Relaxed structures: HgSe

A uniaxial stress strained HgSe along [111]. Positive strain is tensile. The atoms and the rest of the lattice relaxed, so that the only stress is the imposed one.

HgSe (F-43m), -0.5% uniaxial strain along [111], relaxed in r2SCAN (our DFT code):
{"group": "R3m", "cell": {"a": 4.38, "c": 10.657}, "sites": [["Hg", "3a", 0, 0, 0.9995], ["Se", "3a", 0, 0, 0.2505]]}

HgSe (F-43m), -0.5% uniaxial strain along [111], relaxed in PBEsol (VASP):
{"group": "R3m", "cell": {"a": 4.353, "c": 10.592}, "sites": [["Hg", "3a", 0, 0, 0.0005], ["Se", "3a", 0, 0, 0.7495]]}

HgSe (F-43m), -0.5% uniaxial strain along [111], relaxed in N12 (VASP):
{"group": "R3m", "cell": {"a": 4.38, "c": 10.659}, "sites": [["Hg", "3a", 0, 0, 0.9995], ["Se", "3a", 0, 0, 0.2505]]}

HgSe (F-43m), -0.5% uniaxial strain along [111], relaxed in PBEsol+D3(BJ) (GPAW):
{"group": "R3m", "cell": {"a": 4.31, "c": 10.485}, "sites": [["Hg", "3a", 0, 0, 0.0006], ["Se", "3a", 0, 0, 0.7494]]}

HgSe (F-43m), -0.5% uniaxial strain along [111], relaxed in r2SCAN+rVV10 (VASP):
{"group": "R3m", "cell": {"a": 4.365, "c": 10.62}, "sites": [["Hg", "3a", 0, 0, 0.0006], ["Se", "3a", 0, 0, 0.7494]]}

HgSe (F-43m), -0.5% uniaxial strain along [111], relaxed in LDA (CP2K):
{"group": "R3m", "cell": {"a": 4.309, "c": 10.484}, "sites": [["Hg", "3a", 0, 0, 0.0006], ["Se", "3a", 0, 0, 0.7494]]}

HgSe (F-43m), -1% uniaxial strain along [111], relaxed in r2SCAN (our DFT code):
{"group": "R3m", "cell": {"a": 4.386, "c": 10.603}, "sites": [["Hg", "3a", 0, 0, 0.0011], ["Se", "3a", 0, 0, 0.7489]]}

HgSe (F-43m), -1% uniaxial strain along [111], relaxed in PBEsol (VASP):
{"group": "R3m", "cell": {"a": 4.36, "c": 10.539}, "sites": [["Hg", "3a", 0, 0, 0.0011], ["Se", "3a", 0, 0, 0.7489]]}

HgSe (F-43m), -1% uniaxial strain along [111], relaxed in N12 (VASP):
{"group": "R3m", "cell": {"a": 4.386, "c": 10.605}, "sites": [["Hg", "3a", 0, 0, 0.001], ["Se", "3a", 0, 0, 0.749]]}

HgSe (F-43m), -1% uniaxial strain along [111], relaxed in PBEsol+D3(BJ) (GPAW):
{"group": "R3m", "cell": {"a": 4.317, "c": 10.433}, "sites": [["Hg", "3a", 0, 0, 0.0012], ["Se", "3a", 0, 0, 0.7488]]}

HgSe (F-43m), -1% uniaxial strain along [111], relaxed in r2SCAN+rVV10 (VASP):
{"group": "R3m", "cell": {"a": 4.372, "c": 10.567}, "sites": [["Hg", "3a", 0, 0, 0.0012], ["Se", "3a", 0, 0, 0.7488]]}

HgSe (F-43m), -1% uniaxial strain along [111], relaxed in LDA (CP2K):
{"group": "R3m", "cell": {"a": 4.316, "c": 10.431}, "sites": [["Hg", "3a", 0, 0, 0.0011], ["Se", "3a", 0, 0, 0.7489]]}

HgSe (F-43m), -1.5% uniaxial strain along [111], relaxed in r2SCAN (our DFT code):
{"group": "R3m", "cell": {"a": 4.393, "c": 10.549}, "sites": [["Hg", "3a", 0, 0, 0.0017], ["Se", "3a", 0, 0, 0.7483]]}

HgSe (F-43m), -1.5% uniaxial strain along [111], relaxed in PBEsol+D3(BJ) (GPAW):
{"group": "R3m", "cell": {"a": 4.324, "c": 10.38}, "sites": [["Hg", "3a", 0, 0, 0.9982], ["Se", "3a", 0, 0, 0.2518]]}

HgSe (F-43m), -1.5% uniaxial strain along [111], relaxed in r2SCAN+rVV10 (VASP):
{"group": "R3m", "cell": {"a": 4.379, "c": 10.513}, "sites": [["Hg", "3a", 0, 0, 0.0018], ["Se", "3a", 0, 0, 0.7482]]}

HgSe (F-43m), -1.5% uniaxial strain along [111], other dimensions held, relaxed in r2SCAN (our DFT code):
{"group": "R3m", "cell": {"a": 4.372, "c": 10.549}, "sites": [["Hg", "3a", 0, 0, 0.0013], ["Se", "3a", 0, 0, 0.7487]]}

HgSe (F-43m), -1.5% uniaxial strain along [111], other dimensions held, relaxed in PBEsol (VASP):
{"group": "R3m", "cell": {"a": 4.346, "c": 10.485}, "sites": [["Hg", "3a", 0, 0, 0.0013], ["Se", "3a", 0, 0, 0.7487]]}

HgSe (F-43m), -1.5% uniaxial strain along [111], other dimensions held, relaxed in N12 (VASP):
{"group": "R3m", "cell": {"a": 4.373, "c": 10.552}, "sites": [["Hg", "3a", 0, 0, 0.0012], ["Se", "3a", 0, 0, 0.7488]]}

HgSe (F-43m), -1.5% uniaxial strain along [111], other dimensions held, relaxed in PBEsol+D3(BJ) (GPAW):
{"group": "R3m", "cell": {"a": 4.302, "c": 10.38}, "sites": [["Hg", "3a", 0, 0, 0.9986], ["Se", "3a", 0, 0, 0.2514]]}

HgSe (F-43m), -1.5% uniaxial strain along [111], other dimensions held, relaxed in r2SCAN+rVV10 (VASP):
{"group": "R3m", "cell": {"a": 4.357, "c": 10.513}, "sites": [["Hg", "3a", 0, 0, 0.0014], ["Se", "3a", 0, 0, 0.7486]]}

HgSe (F-43m), -1.5% uniaxial strain along [111], other dimensions held, relaxed in LDA (CP2K):
{"group": "R3m", "cell": {"a": 4.302, "c": 10.379}, "sites": [["Hg", "3a", 0, 0, 0.0013], ["Se", "3a", 0, 0, 0.7487]]}
